CdSnO3 (R-3c)

CdSnO3 was modelled from CdSnO3 (R-3) by relaxing it anew from a structure of space group R-3c.

Structure relaxed by r2SCAN in our DFT code. Also run on that structure: the hybrid HSE06 (our DFT code). Relaxed separately: PBEsol (our DFT code).

Computing times, on virtual CPUs of a shared AMD EPYC server
Method | k-points | One run
r2SCAN (our DFT code) | 5×5×5 | 15 s on 1 CPU
PBEsol (our DFT code) | 5×5×5 | 9.8 s on 1 CPU
r2SCAN+rVV10 (our DFT code) | 5×5×5 | 16 s on 1 CPU
HSE06 (our DFT code) | 3×3×3 | 45 s on 1 CPU
DD-r2SCANH (VASP) | 3×3×3 | not given
One run is the wall time to compute the 10-atom cell from scratch, at fixed geometry with those k-points, plus any analysis of its bands, orbitals and charges, which differs between methods. One run of DD-r2SCANH (VASP) leaves out the run for its permittivity.

A machine-learned potential finds that this structure, once disturbed, distorts and gains at least 12 meV per atom.

The crystal is trigonal (R-3c). Its primitive cell in fractional coordinates:
a, b, c = 5.613, 5.613, 5.613 Å; α, β, γ = 59.32°, 59.32°, 59.32°
O 0.1424 0.3576 0.75
O 0.8576 0.6424 0.25
O 0.75 0.1424 0.3576
O 0.25 0.8576 0.6424
O 0.3576 0.75 0.1424
O 0.6424 0.25 0.8576
Cd 0.75 0.75 0.75
Cd 0.25 0.25 0.25
Sn 0.5 0.5 0.5
Sn 0 0 0

Cd has 3 O at 2.18 Å; Sn has 6 O at 2.06 Å.

Property | r2SCAN | HSE06 | PBEsol
Band gap (eV) | 1.54 | 2.52 | 0.80
Formation energy (eV/atom) | −1.620 | n/a | −1.464
Volume per atom (Å³) | 12.31 | n/a | 12.32
Bulk modulus (GPa) | n/a | n/a | 171
Harmonic-mean electron mass (m_e) | 0.185 | n/a | 0.145
Harmonic-mean hole mass (m_e) | 2.11 | n/a | 2.06

In r2SCAN the gap is direct; the valence edge is mainly O p; the conduction edge is mainly Cd s, O s and Sn s. The hybrid DD-r2SCANH in the program VASP disagrees on the band gap, giving 3.41 eV.

A sample of this composition has been made, with a cell that fits Pnma (quoted by Lebedev, 2009).

At 0 K, PBEsol finds it unstable, with imaginary vibration at the zone centre (down to 85i cm⁻¹). In r2SCAN another structure, of space group R-3, lies 24 meV/atom lower.